Relaxed structures: Ni5Al

Films of Ni5Al with (10-10) faces were cut to different thicknesses. Each has the bulk's composition, and bare surfaces. Indices refer to the conventional cell of the ordered crystal (P-62m). On the hexagonal axes of the simpler crystal in which Al and Ni aren't told apart, (10-10) is of the type {11-20}. The in-plane lattice was held at the bulk's, and all atoms relaxed.

Ni5Al (P-62m), spin-polarized, relaxed in PBEsol:
{"group": "P-62m", "cell": {"a": 4.295, "c": 4.027}, "sites": [["Al", "1a", 0, 0, 0], ["Ni", "2c", "1/3", "2/3", 0], ["Ni", "3g", 0, 0.3422, 0.5]]}

The (10-10) surface of Ni5Al (P-62m), 3.7 Å film, spin-polarized, relaxed in r2SCAN:
6
Lattice="4.3127 0 0 0 4.0349 0 0 0 15.5462" pbc="T T F"
Ni 4.259 0 6.616
Ni 2.931 2.017 6.61
Al 2.111 0 7.773
Ni 0.759 2.017 7.773
Ni 4.259 0 8.93
Ni 2.931 2.017 8.936

The (10-10) surface of Ni5Al (P-62m), 3.7 Å film, spin-polarized, relaxed in PBEsol:
6
Lattice="4.2955 0 0 0 4.0272 0 0 0 15.5462" pbc="T T F"
Ni 4.239 0 6.624
Ni 2.925 2.014 6.62
Al 2.1 0 7.773
Ni 0.753 2.014 7.773
Ni 4.239 0 8.923
Ni 2.925 2.014 8.926

The (10-10) surface of Ni5Al (P-62m), 7.4 Å film, spin-polarized, relaxed in r2SCAN:
12
Lattice="4.3127 0 0 0 4.0349 0 0 0 19.2663" pbc="T T F"
Ni 4.26 0 6.611
Ni 2.924 2.017 6.62
Al 2.13 0 7.749
Ni 0.725 2.017 7.728
Ni 0.002 0 8.993
Ni 2.897 2.017 9.037
Ni 0.74 2.017 10.229
Ni 2.159 0 10.274
Al 4.286 0 11.517
Ni 2.881 2.017 11.538
Ni 0.767 2.017 12.646
Ni 2.104 0 12.655

The (10-10) surface of Ni5Al (P-62m), 7.4 Å film, spin-polarized, relaxed in PBEsol:
12
Lattice="4.2955 0 0 0 4.0272 0 0 0 19.2663" pbc="T T F"
Ni 4.247 0 6.621
Ni 2.919 2.014 6.627
Al 2.124 0 7.75
Ni 0.711 2.014 7.755
Ni 4.294 0 9.015
Ni 2.888 2.014 9.051
Ni 0.74 2.014 10.216
Ni 2.146 0 10.251
Al 4.272 0 11.516
Ni 2.859 2.014 11.511
Ni 2.099 0 12.645
Ni 0.771 2.014 12.639

The (10-10) surface of Ni5Al (P-62m), 11.2 Å film, spin-polarized, relaxed in r2SCAN:
18
Lattice="4.3127 0 0 0 4.0349 0 0 0 22.9864" pbc="T T F"
Ni 4.262 0 6.596
Ni 2.925 2.017 6.611
Al 2.129 0 7.743
Ni 0.724 2.017 7.72
Ni 4.31 0 8.975
Ni 2.9 2.017 9.032
Ni 2.161 0 10.24
Ni 0.736 2.017 10.219
Al 0.001 0 11.493
Ni 2.831 2.017 11.493
Ni 2.161 0 12.746
Ni 0.736 2.017 12.767
Ni 4.31 0 14.012
Ni 2.9 2.017 13.955
Al 2.129 0 15.243
Ni 0.724 2.017 15.266
Ni 4.262 0 16.391
Ni 2.925 2.017 16.376

The (10-10) surface of Ni5Al (P-62m), 11.2 Å film, spin-polarized, relaxed in PBEsol:
18
Lattice="4.2955 0 0 0 4.0272 0 0 0 22.9864" pbc="T T F"
Ni 4.249 0 6.617
Ni 2.919 2.014 6.628
Ni 0.711 2.014 7.749
Al 2.126 0 7.75
Ni 0.001 0 9.005
Ni 2.883 2.014 9.058
Ni 2.148 0 10.246
Ni 0.735 2.014 10.223
Al 4.294 0 11.493
Ni 2.821 2.014 11.493
Ni 2.148 0 12.74
Ni 0.735 2.014 12.764
Ni 2.883 2.014 13.929
Ni 0.001 0 13.981
Al 2.126 0 15.236
Ni 0.711 2.014 15.238
Ni 4.249 0 16.37
Ni 2.919 2.014 16.358

The (10-10) surface of Ni5Al (P-62m), 14.9 Å film, spin-polarized, relaxed in r2SCAN:
24
Lattice="4.3127 0 0 0 4.0349 0 0 0 26.7065" pbc="T T F"
Ni 4.258 0 6.597
Ni 2.929 2.017 6.613
Al 2.126 0 7.743
Ni 0.726 2.017 7.72
Ni 4.307 0 8.974
Ni 2.903 2.017 9.032
Ni 2.159 0 10.235
Ni 0.739 2.017 10.214
Al 0 0 11.491
Ni 2.834 2.017 11.487
Ni 2.157 0 12.728
Ni 0.737 2.017 12.764
Ni 2.894 2.017 13.943
Ni 0.001 0 13.978
Al 2.156 0 15.215
Ni 0.678 2.017 15.22
Ni 0.003 0 16.471
Ni 2.895 2.017 16.492
Ni 2.151 0 17.733
Ni 0.746 2.017 17.675
Al 4.283 0 18.964
Ni 2.882 2.017 18.986
Ni 2.102 0 20.11
Ni 0.773 2.017 20.094

The (10-10) surface of Ni5Al (P-62m), 14.9 Å film, spin-polarized, relaxed in PBEsol:
24
Lattice="4.2955 0 0 0 4.0272 0 0 0 26.7065" pbc="T T F"
Ni 4.248 0 6.617
Ni 2.921 2.014 6.626
Al 2.125 0 7.749
Ni 0.712 2.014 7.751
Ni 4.294 0 9.004
Ni 2.885 2.014 9.052
Ni 2.148 0 10.245
Ni 0.736 2.014 10.223
Al 0 0 11.493
Ni 2.823 2.014 11.49
Ni 2.149 0 12.733
Ni 0.732 2.014 12.769
Ni 2.88 2.014 13.938
Ni 0.001 0 13.974
Al 2.147 0 15.214
Ni 0.675 2.014 15.217
Ni 0 0 16.462
Ni 2.884 2.014 16.484
Ni 2.146 0 17.702
Ni 0.737 2.014 17.655
Al 4.273 0 18.957
Ni 2.86 2.014 18.956
Ni 2.1 0 20.09
Ni 0.774 2.014 20.08
